Relaxed structures: SnGe2N4

Films of SnGe2N4 with (010) faces were cut to different thicknesses. Each has the bulk's composition, and bare surfaces. Indices refer to the conventional cell of the ordered crystal (P21/m). On the hexagonal axes of the simpler crystal in which Ge and Sn aren't told apart, (010) is of the type {0001}. The in-plane lattice was held at the bulk's, and all atoms relaxed.

SnGe2N4 (P21/m), relaxed in LDA (CP2K):
{"group": "P2_1/m", "cell": {"a": 8.154, "b": 3.149, "c": 8.238, "beta": 119.31}, "sites": [["Ge", "2e", 0.1609, 0.75, 0.7524], ["Ge", "2e", 0.2296, 0.75, 0.4093], ["N", "2e", 0.0259, 0.25, 0.6912], ["N", "2e", 0.2957, 0.25, 0.3393], ["N", "2e", 0.3199, 0.75, 0.0019], ["N", "2e", 0.3205, 0.75, 0.6584], ["Sn", "2e", 0.4033, 0.25, 0.1645]]}

The (010) surface of SnGe2N4 (P21/m), 4.8 Å film, relaxed in r2SCAN (VASP):
21
Lattice="8.3449 -0.0057 0 -4.0173 7.23 0 0 0 16.1877" pbc="T T F"
N 4.236 2.276 6.136
N -1.044 2.391 6.341
N 2.431 5.194 6.432
Sn 4.198 4.358 6.493
N -1.437 6.829 6.466
Ge 5.851 1.501 6.646
Ge 2.757 1.303 6.692
N 5.484 0.381 8.094
N 1.965 2.249 8.094
Sn -0.071 2.88 8.094
N 5.477 4.649 8.094
N 0.097 4.917 8.094
Ge 1.771 5.716 8.094
Ge -1.466 5.923 8.094
Ge 2.757 1.303 9.495
Ge 5.851 1.501 9.542
Sn 4.198 4.358 9.695
N -1.437 6.829 9.722
N -1.044 2.391 9.846
N 2.431 5.194 9.755
N 4.236 2.276 10.052

The (010) surface of SnGe2N4 (P21/m), 4.8 Å film, relaxed in PBEsol (VASP):
21
Lattice="8.3339 0.0001 0 -4.007 7.2268 0 0 0 16.1877" pbc="T T F"
N 4.237 2.273 6.111
N -1.029 2.395 6.334
N 2.425 5.215 6.422
Sn 4.178 4.349 6.502
N -1.445 6.819 6.459
Ge 5.851 1.512 6.648
Ge 2.772 1.295 6.699
N 5.444 0.393 8.094
N 1.994 2.275 8.094
Sn -0.062 2.878 8.094
N 5.478 4.628 8.094
N 0.099 4.918 8.094
Ge 1.773 5.723 8.094
Ge -1.472 5.92 8.094
Ge 2.772 1.295 9.489
Ge 5.851 1.512 9.54
Sn 4.178 4.349 9.685
N -1.445 6.819 9.729
N 2.425 5.215 9.765
N -1.029 2.395 9.853
N 4.237 2.273 10.077

The (010) surface of SnGe2N4 (P21/m), 4.8 Å film, relaxed in LDA (CP2K):
21
Lattice="8.239 -0.0196 0 -3.9785 7.1181 0 0 0 16.1877" pbc="T T F"
N 4.164 2.24 6.207
N -1.091 2.389 6.375
Sn 4.196 4.299 6.491
N 2.416 5.039 6.472
N -1.379 6.736 6.494
Ge 2.676 1.306 6.699
Ge 5.752 1.439 6.655
N 5.456 0.334 8.094
N 1.859 2.179 8.094
Sn -0.11 2.837 8.094
N 5.414 4.604 8.094
N 0.1 4.834 8.094
Ge 1.763 5.596 8.094
Ge -1.433 5.842 8.094
Ge 2.676 1.306 9.488
Ge 5.752 1.439 9.533
Sn 4.196 4.299 9.696
N 2.416 5.039 9.716
N -1.379 6.736 9.694
N -1.091 2.389 9.812
N 4.164 2.24 9.981

The (010) surface of SnGe2N4 (P21/m), 6.4 Å film, relaxed in r2SCAN (VASP):
28
Lattice="8.3449 -0.0057 0 -4.0173 7.23 0 0 0 17.7816" pbc="T T F"
N 4.184 2.247 6.194
N -1.278 2.518 6.264
N 2.441 4.927 6.449
N -1.264 6.888 6.495
Sn 4.279 4.28 6.601
Ge 5.763 1.456 6.717
Ge 2.714 1.354 6.823
Sn -0.143 2.915 7.878
Ge 1.796 5.639 7.98
Ge -1.419 5.957 8.034
N 5.731 0.277 8.101
N 1.726 2.096 8.143
N 5.469 4.824 8.138
N 0.102 4.917 8.206
N 4.226 2.307 9.575
N -1.142 2.4 9.644
N 2.602 5.128 9.638
Ge 5.746 1.267 9.747
N -1.404 6.947 9.681
Ge 2.531 1.585 9.801
Sn 4.471 4.309 9.904
Ge 1.614 5.871 10.959
Ge -1.435 5.768 11.064
Sn 0.048 2.944 11.18
N 5.592 0.337 11.287
N 1.887 2.297 11.333
N 5.605 4.706 11.518
N 0.144 4.978 11.588

The (010) surface of SnGe2N4 (P21/m), 6.4 Å film, relaxed in PBEsol (VASP):
28
Lattice="8.3339 0.0001 0 -4.007 7.2268 0 0 0 17.7816" pbc="T T F"
N 4.168 2.24 6.165
N -1.319 2.569 6.27
N 2.453 4.892 6.458
N -1.226 6.887 6.504
Sn 4.304 4.264 6.601
Ge 5.743 1.459 6.716
Ge 2.706 1.36 6.828
Sn -0.162 2.929 7.882
Ge 1.821 5.628 7.984
Ge -1.404 5.965 8.047
N 5.745 0.272 8.092
N 1.701 2.096 8.138
N 5.482 4.826 8.141
N 0.118 4.923 8.243
N 4.209 2.304 9.539
N -1.155 2.401 9.64
N 2.626 5.131 9.643
Ge 5.731 1.262 9.734
N -1.418 6.955 9.69
Ge 2.506 1.599 9.798
Sn 4.488 4.298 9.9
Ge 1.621 5.867 10.953
Ge -1.416 5.767 11.066
Sn 0.023 2.963 11.181
N 5.553 0.34 11.278
N 1.874 2.335 11.324
N 5.646 4.658 11.511
N 0.159 4.987 11.616

The (010) surface of SnGe2N4 (P21/m), 6.4 Å film, relaxed in LDA (CP2K):
28
Lattice="8.239 -0.0196 0 -3.9785 7.1181 0 0 0 17.7816" pbc="T T F"
N 4.128 2.214 6.235
N -1.28 2.493 6.326
N 2.426 4.82 6.504
N -1.225 6.791 6.542
Sn 4.246 4.216 6.607
Ge 5.679 1.417 6.738
Ge 2.668 1.344 6.838
Sn -0.149 2.863 7.908
Ge 1.775 5.54 7.996
Ge -1.396 5.862 8.046
N 5.649 0.261 8.108
N 1.69 2.058 8.145
N 5.398 4.743 8.14
N 0.102 4.832 8.22
N 4.159 2.266 9.562
N -1.137 2.355 9.642
N 2.571 5.04 9.636
Ge 5.657 1.236 9.736
N -1.388 6.837 9.674
Ge 2.485 1.558 9.786
Sn 4.409 4.235 9.874
Ge 1.593 5.755 10.944
Ge -1.418 5.682 11.044
N 5.485 0.307 11.24
Sn 0.015 2.883 11.174
N 1.835 2.278 11.278
N 5.54 4.605 11.455
N 0.132 4.885 11.546

The (010) surface of SnGe2N4 (P21/m), 8.0 Å film, relaxed in r2SCAN (VASP):
35
Lattice="8.3449 -0.0057 0 -4.0173 7.23 0 0 0 19.3755" pbc="T T F"
N 4.197 2.28 6.189
N -1.21 2.417 6.262
Sn 4.333 4.347 6.461
N 2.477 4.965 6.492
N -1.324 6.941 6.505
Ge 5.762 1.451 6.704
Ge 2.702 1.411 6.796
Sn -0.199 2.933 7.94
N 5.588 4.73 8.026
N 5.631 0.272 8.101
N 1.746 2.215 8.122
N 0.118 4.931 8.101
Ge 1.814 5.636 8.056
Ge -1.382 5.995 8.057
Ge 5.752 1.245 9.688
Ge 2.505 1.57 9.688
N -1.078 2.275 9.688
N 4.222 2.295 9.688
Sn 4.475 4.337 9.688
N 2.668 5.273 9.688
N -1.512 6.943 9.688
N 5.631 0.272 11.275
N 1.746 2.215 11.254
N 5.588 4.73 11.35
N 0.118 4.931 11.274
Ge 1.814 5.636 11.319
Ge -1.382 5.995 11.319
Sn -0.199 2.933 11.435
Ge 2.702 1.411 12.579
Ge 5.762 1.451 12.671
Sn 4.333 4.347 12.914
N 2.477 4.965 12.884
N -1.324 6.941 12.87
N -1.21 2.417 13.114
N 4.197 2.28 13.186

The (010) surface of SnGe2N4 (P21/m), 8.0 Å film, relaxed in PBEsol (VASP):
35
Lattice="8.3339 0.0001 0 -4.007 7.2268 0 0 0 19.3755" pbc="T T F"
N 4.181 2.277 6.177
N -1.237 2.442 6.256
Sn 4.357 4.337 6.466
N 2.497 4.954 6.491
N -1.314 6.944 6.503
Ge 5.741 1.451 6.708
Ge 2.687 1.421 6.803
Sn -0.224 2.946 7.942
N 5.621 4.705 8.033
N 5.618 0.267 8.1
N 1.729 2.235 8.123
N 0.131 4.937 8.106
Ge 1.835 5.628 8.055
Ge -1.369 6.004 8.06
Ge 5.739 1.24 9.688
Ge 2.485 1.582 9.688
N -1.079 2.263 9.688
N 4.21 2.294 9.688
Sn 4.486 4.333 9.688
N 2.688 5.282 9.688
N -1.516 6.949 9.688
N 5.618 0.267 11.276
N 1.729 2.235 11.253
N 5.621 4.705 11.342
N 0.131 4.937 11.269
Ge 1.835 5.628 11.321
Ge -1.369 6.004 11.315
Sn -0.224 2.946 11.434
Ge 2.687 1.421 12.572
Ge 5.741 1.451 12.668
Sn 4.357 4.337 12.909
N 2.497 4.954 12.884
N -1.314 6.944 12.872
N -1.237 2.442 13.12
N 4.181 2.277 13.198

The (010) surface of SnGe2N4 (P21/m), 8.0 Å film, relaxed in LDA (CP2K):
35
Lattice="8.239 -0.0196 0 -3.9785 7.1181 0 0 0 19.3755" pbc="T T F"
N 4.136 2.244 6.249
N -1.225 2.395 6.329
Sn 4.296 4.277 6.493
N 2.461 4.853 6.554
N -1.289 6.842 6.56
Ge 5.671 1.406 6.736
Ge 2.649 1.398 6.823
Sn -0.206 2.878 7.97
N 5.551 0.251 8.121
N 1.707 2.175 8.141
N 5.507 4.653 8.056
N 0.109 4.843 8.128
Ge 1.787 5.531 8.078
Ge -1.367 5.899 8.079
Ge 5.666 1.214 9.688
Ge 2.465 1.546 9.688
N -1.075 2.237 9.688
N 4.16 2.256 9.688
Sn 4.411 4.264 9.688
N 2.626 5.168 9.688
N -1.484 6.835 9.688
N 1.707 2.175 11.234
N 0.109 4.843 11.248
N 5.551 0.251 11.254
N 5.507 4.653 11.32
Ge 1.787 5.531 11.297
Ge -1.367 5.899 11.296
Sn -0.206 2.878 11.406
Ge 2.649 1.398 12.552
Ge 5.671 1.406 12.639
N 2.461 4.853 12.822
N -1.289 6.842 12.816
Sn 4.296 4.277 12.882
N -1.225 2.395 13.046
N 4.136 2.244 13.126
